Relaxed structures: RuNbO4

Films of RuNbO4 were cut with (001) or (100) faces. Each has the bulk's composition, and bare surfaces. The in-plane lattice was held at the bulk's, and all atoms relaxed.

RuNbO4 (P-421m), relaxed in r2SCAN+D3(BJ)-ATM:
{"group": "P-42_1m", "cell": {"a": 4.784, "c": 5.781}, "sites": [["Nb", "2c", 0, 0.5, 0.6443], ["O", "4e", 0.2011, 0.7011, 0.3752], ["O", "4e", 0.2144, 0.7144, 0.8705], ["Ru", "2c", 0, 0.5, 0.1079]]}

The (001) surface of RuNbO4 (P-421m), 11.5 Å film, relaxed in r2SCAN:
24
Lattice="4.7895 0 0 0 4.7895 0 0 0 22.9989" pbc="T T F"
O 1.326 1.069 6.428
O 3.464 3.721 6.428
Nb 0 2.395 6.727
Ru 2.395 0 7.844
O 3.741 1.346 7.911
O 1.049 3.443 7.911
O 1.392 1.002 9.33
Ru 0 2.395 9.258
O 3.397 3.787 9.33
Nb 2.395 0 10.627
O 3.838 1.443 10.788
O 0.952 3.346 10.788
O 1.443 0.952 12.211
O 3.346 3.838 12.211
Nb 0 2.395 12.371
Ru 2.395 0 13.741
O 3.787 1.392 13.669
O 1.002 3.397 13.669
O 1.346 1.049 15.088
O 3.443 3.741 15.088
Ru 0 2.395 15.155
Nb 2.395 0 16.272
O 3.721 1.326 16.571
O 1.069 3.464 16.571

The (001) surface of RuNbO4 (P-421m), 11.5 Å film, relaxed in PBEsol:
24
Lattice="4.7863 0 0 0 4.7863 0 0 0 22.9989" pbc="T T F"
O 1.336 1.057 6.544
O 3.451 3.729 6.544
Nb 0 2.393 6.759
Ru 2.393 0 7.908
O 3.737 1.344 7.947
O 1.049 3.442 7.947
Ru 0 2.393 9.273
O 1.377 1.016 9.353
O 3.409 3.77 9.353
Nb 2.393 0 10.634
O 3.837 1.444 10.783
O 0.949 3.342 10.783
O 1.444 0.949 12.216
O 3.342 3.837 12.216
Nb 0 2.393 12.365
O 3.77 1.377 13.646
O 1.016 3.409 13.646
Ru 2.393 0 13.726
O 1.344 1.049 15.052
Ru 0 2.393 15.091
O 3.442 3.737 15.052
Nb 2.393 0 16.24
O 3.729 1.336 16.455
O 1.057 3.451 16.455

The (001) surface of RuNbO4 (P-421m), 11.5 Å film, relaxed in r2SCAN+D3(BJ)-ATM:
24
Lattice="4.7835 0 0 0 4.7835 0 0 0 22.9989" pbc="T T F"
O 1.325 1.067 6.429
O 3.458 3.717 6.429
Nb 0 2.392 6.732
Ru 2.392 0 7.849
O 3.736 1.344 7.916
O 1.047 3.439 7.916
O 1.39 1.002 9.332
Ru 0 2.392 9.261
O 3.394 3.782 9.332
Nb 2.392 0 10.628
O 3.832 1.441 10.789
O 0.951 3.343 10.789
O 1.441 0.951 12.21
O 3.343 3.832 12.21
Nb 0 2.392 12.371
Ru 2.392 0 13.738
O 3.782 1.39 13.667
O 1.002 3.394 13.667
O 1.344 1.047 15.083
Ru 0 2.392 15.15
O 3.439 3.736 15.083
Nb 2.392 0 16.267
O 3.717 1.325 16.57
O 1.067 3.458 16.57

The (100) surface of RuNbO4 (P-421m), 9.6 Å film, relaxed in r2SCAN+D3(BJ)-ATM:
24
Lattice="4.7835 0 0 0 5.7813 0 0 0 22.2469" pbc="T T F"
O 2.931 3.63 6.419
O 3.183 0.791 6.501
Nb 2.649 2.179 7.567
Ru 2.416 5.075 7.642
O 1.339 0.745 8.32
O 1.285 3.538 8.414
O 3.863 2.188 9.014
O 3.727 5.045 8.961
Ru 0.106 0.633 9.84
Nb 0.131 3.776 9.995
O 1.08 2.176 10.826
O 1.208 5.043 10.887
O 3.6 0.738 11.36
O 3.472 3.606 11.421
Nb 2.522 2.005 12.252
Ru 2.498 5.148 12.406
O 1.471 3.593 13.233
O 1.336 0.736 13.286
O 3.677 2.243 13.833
O 3.731 5.037 13.927
Ru 0.024 0.706 14.605
Nb 0.257 3.602 14.68
O 0.791 4.99 15.746
O 0.539 2.151 15.828
